Relaxed structures: Cu2ZnSnS4

A uniaxial stress strained Cu2ZnSnS4 along [100]. Positive strain is tensile. The atoms and the rest of the lattice relaxed, so that the only stress is the imposed one.

Cu2ZnSnS4 (I-42m), relaxed in LDA (CP2K):
{"group": "I-42m", "cell": {"a": 5.318, "c": 10.68}, "sites": [["Cu", "4d", 0, 0.5, 0.25], ["S", "8i", 0.2414, 0.2414, 0.8655], ["Sn", "2b", 0, 0, 0.5], ["Zn", "2a", 0, 0, 0]]}

Cu2ZnSnS4 (I-42m), -1.5% uniaxial strain along [100], relaxed in r2SCAN (our DFT code):
{"group": "I222", "cell": {"a": 5.324, "b": 5.439, "c": 10.912}, "sites": [["Cu", "4j", 0, 0.5, 0.2503], ["S", "8k", 0.242, 0.2426, 0.8673], ["Sn", "2c", 0, 0, 0.5], ["Zn", "2a", 0, 0, 0]]}

Cu2ZnSnS4 (I-42m), -1.5% uniaxial strain along [100], relaxed in PBEsol (our DFT code):
{"group": "I222", "cell": {"a": 5.292, "b": 5.408, "c": 10.816}, "sites": [["Cu", "4j", 0, 0.5, 0.2502], ["S", "8k", 0.2402, 0.2409, 0.8653], ["Sn", "2c", 0, 0, 0.5], ["Zn", "2a", 0, 0, 0]]}

Cu2ZnSnS4 (I-42m), -1.5% uniaxial strain along [100], relaxed in LDA (CP2K):
{"group": "I222", "cell": {"a": 5.238, "b": 5.353, "c": 10.738}, "sites": [["Cu", "4j", 0, 0.5, 0.2502], ["S", "8k", 0.2409, 0.2416, 0.8657], ["Sn", "2c", 0, 0, 0.5], ["Zn", "2a", 0, 0, 0]]}

Cu2ZnSnS4 (I-42m), +1.5% uniaxial strain along [100], relaxed in r2SCAN (our DFT code):
{"group": "I222", "cell": {"a": 5.37, "b": 5.486, "c": 10.796}, "sites": [["Cu", "4j", 0, 0.5, 0.2504], ["S", "8k", 0.2422, 0.243, 0.133], ["Sn", "2c", 0, 0, 0.5], ["Zn", "2a", 0, 0, 0]]}

Cu2ZnSnS4 (I-42m), +1.5% uniaxial strain along [100], relaxed in PBEsol (our DFT code):
{"group": "I222", "cell": {"a": 5.338, "b": 5.453, "c": 10.7}, "sites": [["Cu", "4j", 0, 0.5, 0.2503], ["S", "8k", 0.2405, 0.2411, 0.135], ["Sn", "2c", 0, 0, 0.5], ["Zn", "2a", 0, 0, 0]]}

Cu2ZnSnS4 (I-42m), +1.5% uniaxial strain along [100], relaxed in LDA (CP2K):
{"group": "I222", "cell": {"a": 5.285, "b": 5.397, "c": 10.625}, "sites": [["Cu", "4j", 0, 0.5, 0.2503], ["S", "8k", 0.2412, 0.2419, 0.1346], ["Sn", "2c", 0, 0, 0.5], ["Zn", "2a", 0, 0, 0]]}

Cu2ZnSnS4 (I-42m), +3% uniaxial strain along [100], relaxed in r2SCAN (our DFT code):
{"group": "I222", "cell": {"a": 5.337, "b": 5.567, "c": 10.741}, "sites": [["Cu", "4j", 0, 0.5, 0.2507], ["S", "8k", 0.242, 0.2435, 0.1331], ["Sn", "2c", 0, 0, 0.5], ["Zn", "2a", 0, 0, 0]]}

Cu2ZnSnS4 (I-42m), +3% uniaxial strain along [100], relaxed in PBEsol (our DFT code):
{"group": "I222", "cell": {"a": 5.305, "b": 5.534, "c": 10.643}, "sites": [["Cu", "4j", 0, 0.5, 0.2506], ["S", "8k", 0.2402, 0.2416, 0.1351], ["Sn", "2c", 0, 0, 0.5], ["Zn", "2a", 0, 0, 0]]}

Cu2ZnSnS4 (I-42m), +3% uniaxial strain along [100], relaxed in LDA (CP2K):
{"group": "I222", "cell": {"a": 5.251, "b": 5.477, "c": 10.571}, "sites": [["Cu", "4j", 0, 0.5, 0.2506], ["S", "8k", 0.2409, 0.2423, 0.1348], ["Sn", "2c", 0, 0, 0.5], ["Zn", "2a", 0, 0, 0]]}

Cu2ZnSnS4 (I-42m), +3% uniaxial strain along [100], other dimensions held, relaxed in r2SCAN (our DFT code):
{"group": "I222", "cell": {"a": 5.405, "b": 5.567, "c": 10.854}, "sites": [["Cu", "4j", 0, 0.5, 0.2506], ["S", "8k", 0.2427, 0.2438, 0.1327], ["Sn", "2c", 0, 0, 0.5], ["Zn", "2a", 0, 0, 0]]}

Cu2ZnSnS4 (I-42m), +3% uniaxial strain along [100], other dimensions held, relaxed in PBEsol (our DFT code):
{"group": "I222", "cell": {"a": 5.372, "b": 5.534, "c": 10.757}, "sites": [["Cu", "4j", 0, 0.5, 0.2504], ["S", "8k", 0.241, 0.2419, 0.1348], ["Sn", "2c", 0, 0, 0.5], ["Zn", "2a", 0, 0, 0]]}

Cu2ZnSnS4 (I-42m), +3% uniaxial strain along [100], other dimensions held, relaxed in LDA (CP2K):
{"group": "I222", "cell": {"a": 5.317, "b": 5.477, "c": 10.679}, "sites": [["Cu", "4j", 0, 0.5, 0.2505], ["S", "8k", 0.2414, 0.2424, 0.1346], ["Sn", "2c", 0, 0, 0.5], ["Zn", "2a", 0, 0, 0]]}
